Relaxed structures: Pt

In pure Pt, one Pt atom in 27 was replaced by Fe, Sb or Bi. All runs used one cell of 27 atoms, in which the atoms and the lattice relaxed.

Pt (Fm-3m), relaxed in vdW-DF2 (VASP):
{"group": "Fm-3m", "cell": {"a": 4.111}, "sites": [["Pt", "4a", 0, 0, 0]]}

Fe substituting for Pt in Pt (Fm-3m), 1 in 27, spin-polarized, relaxed in r2SCAN (our DFT code):
{"group": "Fm-3m", "cell": {"a": 11.804}, "sites": [["Fe", "4a", 0, 0, 0], ["Pt", "24e", 0, 0, 0.3333], ["Pt", "32f", 0.1667, 0.1667, 0.3333], ["Pt", "48h", 0, 0.1642, 0.1642]]}

Fe substituting for Pt in Pt (Fm-3m), 1 in 27, spin-polarized, relaxed in PBEsol (our DFT code):
{"group": "Fm-3m", "cell": {"a": 11.73}, "sites": [["Fe", "4a", 0, 0, 0], ["Pt", "24e", 0, 0, 0.3332], ["Pt", "32f", 0.1667, 0.1667, 0.3333], ["Pt", "48h", 0, 0.1644, 0.1644]]}

Fe substituting for Pt in Pt (Fm-3m), 1 in 27, spin-polarized, relaxed in vdW-DF2 (VASP):
{"group": "Fm-3m", "cell": {"a": 12.303}, "sites": [["Fe", "4a", 0, 0, 0], ["Pt", "24e", 0, 0, 0.3333], ["Pt", "32f", 0.1667, 0.1667, 0.3333], ["Pt", "48h", 0, 0.1638, 0.1638]]}

Sb substituting for Pt in Pt (Fm-3m), 1 in 27, relaxed in r2SCAN (our DFT code):
{"group": "Fm-3m", "cell": {"a": 11.862}, "sites": [["Pt", "24e", 0, 0, 0.3338], ["Pt", "32f", 0.1668, 0.1668, 0.3332], ["Pt", "48h", 0, 0.1667, 0.1667], ["Sb", "4a", 0, 0, 0]]}

Sb substituting for Pt in Pt (Fm-3m), 1 in 27, relaxed in PBEsol (our DFT code):
{"group": "Fm-3m", "cell": {"a": 11.798}, "sites": [["Pt", "24e", 0, 0, 0.3337], ["Pt", "32f", 0.1667, 0.1667, 0.3333], ["Pt", "48h", 0, 0.1669, 0.1669], ["Sb", "4a", 0, 0, 0]]}

Sb substituting for Pt in Pt (Fm-3m), 1 in 27, relaxed in vdW-DF2 (VASP):
{"group": "Fm-3m", "cell": {"a": 12.385}, "sites": [["Pt", "24e", 0, 0, 0.3335], ["Pt", "32f", 0.1667, 0.1667, 0.3333], ["Pt", "48h", 0, 0.1672, 0.1672], ["Sb", "4a", 0, 0, 0]]}

Bi substituting for Pt in Pt (Fm-3m), 1 in 27, relaxed in r2SCAN (our DFT code):
{"group": "Fm-3m", "cell": {"a": 11.901}, "sites": [["Bi", "4a", 0, 0, 0], ["Pt", "24e", 0, 0, 0.3335], ["Pt", "32f", 0.1667, 0.1667, 0.3333], ["Pt", "48h", 0, 0.1682, 0.1682]]}

Bi substituting for Pt in Pt (Fm-3m), 1 in 27, relaxed in PBEsol (our DFT code):
{"group": "Fm-3m", "cell": {"a": 11.833}, "sites": [["Bi", "4a", 0, 0, 0], ["Pt", "24e", 0, 0, 0.3334], ["Pt", "32f", 0.1667, 0.1667, 0.3333], ["Pt", "48h", 0, 0.1682, 0.1682]]}

Bi substituting for Pt in Pt (Fm-3m), 1 in 27, relaxed in vdW-DF2 (VASP):
{"group": "Fm-3m", "cell": {"a": 12.426}, "sites": [["Bi", "4a", 0, 0, 0], ["Pt", "24e", 0, 0, 0.3332], ["Pt", "32f", 0.1666, 0.1666, 0.3334], ["Pt", "48h", 0, 0.1686, 0.1686]]}

Bi substituting for Pt in Pt (Fm-3m), 1 in 27, relaxed in HSE06 (our DFT code):
{"group": "Fm-3m", "cell": {"a": 11.859}, "sites": [["Bi", "4a", 0, 0, 0], ["Pt", "24e", 0, 0, 0.3339], ["Pt", "32f", 0.1668, 0.1668, 0.3332], ["Pt", "48h", 0, 0.1679, 0.1679]]}
